ZrCoGeSi (Pm)

This crystal was built from ZrNiGeSi (Pm; itself made from NiSi by substitution) by replacing Ni by Co.

How was it computed?
Structure relaxed by PBEsol in the program VASP.

Computing times, on virtual CPUs of a shared server
Method | k-points | One run
PBEsol (VASP) | 6×12×5 | 3.4 min on 2 CPUs
One run is the wall time to compute the 8-atom cell from scratch, at fixed geometry with those k-points, plus any analysis of its bands, orbitals and charges, which differs between methods.

The density of states is a broadened average over interpolated bands, and can be 20% or more from the value at the Fermi level itself. The properties listed below are for a state with no moment on Co.

What does the calculation predict?
Formation energy (eV/atom): PBEsol gives −0.453
Volume per atom (Å³): PBEsol gives 15.13
Density of states at E_F (states/eV per atom): PBEsol gives 0.54

It has no band gap in PBEsol, and the states at the Fermi level are mainly Co d and Zr d. The machine-learned potential SevenNet-0 has no result, as it relaxes the parent to another structure.

Where are the atoms?
The crystal is monoclinic (Pm). Its primitive cell in JSON:
{"lattice_angstrom": [[5.9911, 0.0, -0.0486], [0.0, 2.9658, 0.0], [-0.053, 0.0, 6.8144]], "species": ["Si", "Si", "Co", "Co", "Ge", "Ge", "Zr", "Zr"], "fractional": [[0.1837, 0.0, 0.404], [0.3256, 0.5, 0.0038], [0.4706, 0.5, 0.3166], [0.0153, 0.5, 0.1863], [0.8155, 0.5, 0.4887], [0.6894, 0.0, 0.0991], [0.4952, 0.0, 0.69], [0.0047, 0.0, 0.8114]]}